Relaxed structures: AlBNSb

One point defect at a time was put into AlBNSb: B vacancy; Al vacancy. The perfect cell has 36 atoms. Its lattice was held, and the atoms relaxed.

A neutral Al vacancy in AlBNSb (P3m1), 36-atom cell, relaxed in r2SCAN (VASP):
{"group": "R3m", "cell": {"a": 10.235, "c": 17.292}, "sites": [["Al", "3a", 0, 0, 0.2534], ["Al", "3a", 0, 0, 0.9079], ["Al", "18c", 0.0005, 0.3301, 0.913], ["B", "9b", 0.098, 0.549, 0.3558], ["B", "9b", 0.1094, 0.2187, 0.3613], ["B", "9b", 0.1105, 0.221, 0.0274], ["N", "9b", 0.0643, 0.5322, 0.2742], ["N", "9b", 0.11, 0.555, 0.938], ["N", "9b", 0.1103, 0.5552, 0.6044], ["Sb", "3a", 0, 0, 0.0909], ["Sb", "3a", 0, 0, 0.432], ["Sb", "3a", 0, 0, 0.7447], ["Sb", "18c", 0.0028, 0.336, 0.0917]]}

A neutral Al vacancy in AlBNSb (P3m1), 36-atom cell, relaxed in PBEsol (VASP):
{"group": "R3m", "cell": {"a": 10.213, "c": 17.293}, "sites": [["Al", "3a", 0, 0, 0.2532], ["Al", "3a", 0, 0, 0.9077], ["Al", "18c", 0.0007, 0.3307, 0.9129], ["B", "9b", 0.0983, 0.5491, 0.356], ["B", "9b", 0.1091, 0.2181, 0.3611], ["B", "9b", 0.1106, 0.2211, 0.027], ["N", "9b", 0.0656, 0.5328, 0.2742], ["N", "9b", 0.1101, 0.555, 0.9381], ["N", "9b", 0.1103, 0.5552, 0.6045], ["Sb", "3a", 0, 0, 0.0909], ["Sb", "3a", 0, 0, 0.4326], ["Sb", "3a", 0, 0, 0.7452], ["Sb", "18c", 0.0026, 0.3359, 0.0917]]}
